Monoclinic Ca2CrOF6 from first principles

The starting structure is that of Ba2TiOF6 (Cc), with Ti replaced by Cr, and Ba replaced by Ca.

VASP relaxed the atoms and the lattice in PBE+U, with PBE PAW potentials (O, F, Ca_pv, Cr_pv), a 520 eV cutoff, Gaussian smearing of 0.05 eV, U = 3.7 eV on Cr d and 4×4×4 k-points along the computed cell's own vectors. r2SCAN was run once at that geometry, with no U, from the same starting spins. Its potential for Cr has the 3p shell in the core. The spins are collinear and spin–orbit coupling is left out, so no moment has an orbital part. An atom's moment is the part within a sphere round it, so the atoms' moments needn't add up to the cell's. In a test, such moments on V to Ni lay typically 0.2 to 0.4 μB from measured ordered moments. In a test, a search of spin orders like the one below ended with antiparallel spins for three in four known antiferromagnets, and with parallel ones for seven in eight ferromagnets.

Computing times, on virtual CPUs of a shared Intel Xeon server
Method | k-points | Work | Runs | Total CPU time
PBE+U (VASP) | 4×4×4 | 1 cell of 20 atoms, relaxed | 8 | 3.6 h
r2SCAN (VASP) | 4×4×4 | 1 cell of 20 atoms, fixed geometry | 1 | 67 min
A total includes any relaxation, mostly from another method's geometry, and further runs for band edges, spin states, other properties or references, whose cells and meshes can differ.

The atoms moved far, or the cell changed much in shape, as it relaxed. So its bonds may not be those of the starting structure. The PBE+U formation energy is against the pure elements, each relaxed by the same method but with no U on Cr. It includes the fitted corrections of Wang et al. (2021) that the Materials Project uses: −0.687 eV for each O, −0.462 eV for each F and −1.999 eV for each Cr. In a test on known compounds, such values lay typically 0.05 eV per atom from measured enthalpies, and over 0.18 in one case of ten. It doesn't show whether the crystal is stable against other compounds.

The crystal is monoclinic, Cc (No. 9), with a = 10.809 Å, b = 8.044 Å, c = 6.689 Å, β = 118.6°. These and the sites are of the conventional cell, and the computed one has 20 atoms.

Element | Site | Position | Spin moment in PBE+U (μB) | Spin moment in r2SCAN (μB)
O | 4a | 0.1492, 0.5857, 0.1225 | −0.25 | −0.28
F | 4a | 0.1038, 0.0148, 0.8477 | 0.00 | 0.00
F | 4a | 0.4920, 0.1305, 0.2876 | 0.00 | 0.01
F | 4a | 0.2734, 0.3032, 0.0582 | −0.01 | 0.02
F | 4a | 0.0873, 0.3035, 0.2461 | 0.00 | 0.01
F | 4a | 0.3510, 0.4160, 0.4835 | 0.00 | 0.01
F | 4a | 0.3296, 0.1347, 0.7397 | −0.01 | −0.01
Ca | 4a | 0.2997, 0.1244, 0.3691 | 0.00 | 0.00
Ca | 4a | 0.4943, 0.6648, 0.4994 | 0.00 | 0.01
Cr | 4a | 0.1686, 0.5137, 0.3892 | 2.27 | 2.23

Property | Method and value
Net spin moment of the 20-atom cell | PBE+U gives 4.00 μB, r2SCAN gives 4.00 μB
Formation energy | PBE+U gives −3.463 eV/atom
Volume | PBE+U gives 12.76 Å³ per atom

In PBE+U the state given has parallel spins, and a gap at the computed k-points. Its spins started with sizes of 4 μB on Cr. The crystal was first relaxed from a start with parallel spins, and one other pattern of signs was then tried at that geometry. The first state is the one given. The other had antiparallel spins that cancel, and lay 112 meV per atom of Cr above it. An order that wasn't tried may lie lower. The relaxation kept the symmetry of the atoms and their starting spins. Any distortions of under 0.02 Å were then averaged out.